Relaxed structures: Ni2Ag2In5Bi

Films of Ni2Ag2In5Bi with (11-20) faces were cut to different thicknesses. Each has the bulk's composition, and bare surfaces. Indices refer to the conventional cell of the ordered crystal (P3m1). The in-plane lattice was held at the bulk's, and all atoms relaxed.

The (11-20) surface of Ni2Ag2In5Bi (P3m1), 4.5 Å film, relaxed in r2SCAN:
20
Lattice="11.8761 0 0 0 7.8555 0 0 0 15.2546" pbc="T T F"
Bi 4.378 4.544 5.748
In 3.652 0.893 6.173
In 10.584 4.475 6.184
In 0.319 0.808 6.281
Ag 1.794 3.226 6.302
In 1.855 6.104 6.271
Ni 11.341 6.569 7.446
Ag 6.506 0.731 7.471
In 8.62 6.571 7.549
Ni 4.394 6.666 7.493
In 8.62 2.643 7.705
Ni 11.341 2.641 7.808
Ni 4.394 2.739 7.762
Ag 6.506 4.658 7.783
In 1.855 2.176 8.984
In 0.319 4.736 8.973
Ag 1.794 7.154 8.953
In 10.584 0.547 9.071
In 3.652 4.821 9.082
Bi 4.378 0.616 9.507

The (11-20) surface of Ni2Ag2In5Bi (P3m1), 4.5 Å film, relaxed in PBEsol:
20
Lattice="11.7077 0 0 0 7.8108 0 0 0 15.2546" pbc="T T F"
Bi 4.332 4.451 5.746
In 10.507 4.451 6.145
In 0.272 0.831 6.238
In 3.566 0.883 6.213
Ag 1.751 3.222 6.327
In 1.837 6.066 6.283
Ni 11.164 6.553 7.429
Ag 6.392 0.748 7.473
Ni 4.376 6.604 7.464
In 8.488 6.546 7.56
In 8.488 2.641 7.695
Ni 11.164 2.647 7.825
Ni 4.376 2.698 7.791
Ag 6.392 4.654 7.782
Ag 1.751 7.128 8.928
In 1.837 2.161 8.971
In 0.272 4.737 9.017
In 3.566 4.789 9.042
In 10.507 0.545 9.11
Bi 4.332 0.545 9.509

The (11-20) surface of Ni2Ag2In5Bi (P3m1), 6.8 Å film, relaxed in r2SCAN:
30
Lattice="11.8761 0 0 0 7.8555 0 0 0 17.5092" pbc="T T F"
In 10.023 4.055 5.999
Bi 3.64 4.826 6.105
In 11.03 1.248 6.299
In 8.039 6.497 6.262
In 5.926 1.219 6.385
Ag 7.039 3.791 6.392
In 1.125 6.313 6.468
Ni 10.544 6.587 6.621
Ni 5.503 6.527 6.855
Ag 1.128 3.359 7.293
Ag 1.158 0.79 8.755
Ni 5.943 2.345 8.755
Ni 10.961 2.451 8.755
In 8.454 2.679 8.755
In 3.526 3.132 8.755
In 6.058 4.937 8.755
In 10.934 5.06 8.755
Bi 3.994 7.713 8.755
Ag 7.073 7.75 8.755
In 9.861 7.84 8.755
Ag 1.128 3.359 10.216
Ni 5.503 6.527 10.654
Ni 10.544 6.587 10.888
In 1.125 6.313 11.041
In 5.926 1.219 11.124
Ag 7.039 3.791 11.117
In 11.03 1.248 11.211
In 8.039 6.497 11.247
Bi 3.64 4.826 11.405
In 10.023 4.055 11.51

The (11-20) surface of Ni2Ag2In5Bi (P3m1), 6.8 Å film, relaxed in PBEsol:
30
Lattice="11.7077 0 0 0 7.8108 0 0 0 17.5092" pbc="T T F"
In 9.825 3.985 6.069
Bi 3.641 4.728 6.131
In 10.915 1.233 6.283
In 7.951 6.467 6.272
In 5.87 1.208 6.374
Ag 6.854 3.804 6.396
Ni 10.435 6.541 6.637
In 1.224 6.359 6.678
Ni 5.444 6.476 6.834
Ag 1.054 3.411 7.276
In 9.741 0.01 8.755
Ag 1.146 0.819 8.755
Ni 5.798 2.293 8.755
Ni 10.786 2.445 8.755
In 8.287 2.67 8.755
In 3.386 3.038 8.755
In 5.911 4.893 8.755
In 10.767 5.042 8.755
Bi 3.949 7.655 8.755
Ag 6.979 7.684 8.755
Ag 1.054 3.411 10.233
Ni 5.444 6.476 10.675
In 1.224 6.359 10.831
Ni 10.435 6.541 10.872
In 5.87 1.208 11.135
Ag 6.854 3.804 11.113
In 10.915 1.233 11.226
In 7.951 6.467 11.237
In 9.825 3.985 11.441
Bi 3.641 4.728 11.378

The (11-20) surface of Ni2Ag2In5Bi (P3m1), 9.0 Å film, relaxed in r2SCAN:
40
Lattice="11.8761 0 0 0 7.8555 0 0 0 19.7638" pbc="T T F"
In 6.574 0.978 6.083
In 9.953 1.076 6.203
In 1.187 6.237 6.152
Bi 3.668 4.534 6.373
Ag 6.643 3.81 6.455
In 8.212 6.214 6.672
Ni 5.597 6.37 6.732
In 10.456 4.222 6.817
Ni 10.786 6.702 7.14
Bi 3.808 0.424 7.292
Ag 0.743 0.776 7.689
Ag 1.155 3.588 7.974
Ni 10.591 2.32 8.441
Ni 5.486 2.251 8.583
In 8.028 2.433 8.557
In 5.556 4.978 8.876
Ag 6.848 7.578 8.858
In 0.388 5.96 9.345
In 9.822 7.791 9.289
In 3.259 2.932 9.698
In 3.259 6.859 10.066
In 0.388 2.032 10.419
In 9.822 3.864 10.474
In 5.556 1.05 10.888
Ag 6.848 3.65 10.906
Ni 5.486 6.179 11.181
In 8.028 6.361 11.207
Ni 10.591 6.248 11.322
Ag 1.155 7.515 11.789
Ag 0.743 4.704 12.075
Bi 3.808 4.352 12.472
Ni 10.786 2.774 12.623
In 10.456 0.294 12.947
Ni 5.597 2.442 13.032
In 8.212 2.286 13.092
Ag 6.643 7.738 13.309
Bi 3.668 0.606 13.391
In 1.187 2.31 13.612
In 9.953 5.004 13.561
In 6.574 4.905 13.681

The (11-20) surface of Ni2Ag2In5Bi (P3m1), 9.0 Å film, relaxed in PBEsol:
40
Lattice="11.7077 0 0 0 7.8108 0 0 0 19.7638" pbc="T T F"
In 6.494 1.059 6.033
In 9.925 1.045 6.216
In 1.315 6.083 6.287
Ag 6.729 3.885 6.495
Bi 3.783 4.159 6.533
In 8.113 6.303 6.69
Ni 5.523 6.358 6.717
In 10.122 4.151 6.826
Ni 10.682 6.601 7.158
Bi 3.771 0.46 7.295
Ag 0.774 0.681 7.802
Ag 1.046 3.498 7.851
Ni 10.44 2.276 8.466
Ni 5.307 2.446 8.499
In 7.873 2.438 8.594
Ag 6.682 7.653 8.835
In 5.429 5.125 8.945
In 0.339 5.795 9.326
In 9.657 7.722 9.269
In 3.072 2.975 9.703
In 3.072 6.88 10.06
In 0.339 1.89 10.437
In 9.657 3.817 10.495
In 5.429 1.219 10.818
Ag 6.682 3.748 10.928
In 7.873 6.343 11.17
Ni 10.44 6.181 11.298
Ni 5.307 6.352 11.265
Ag 1.046 7.403 11.913
Ag 0.774 4.586 11.962
Bi 3.771 4.365 12.469
Ni 10.682 2.695 12.606
In 10.122 0.246 12.938
Ni 5.523 2.453 13.046
In 8.113 2.397 13.074
Bi 3.783 0.254 13.23
Ag 6.729 7.79 13.269
In 1.315 2.178 13.477
In 9.925 4.95 13.547
In 6.494 4.965 13.731
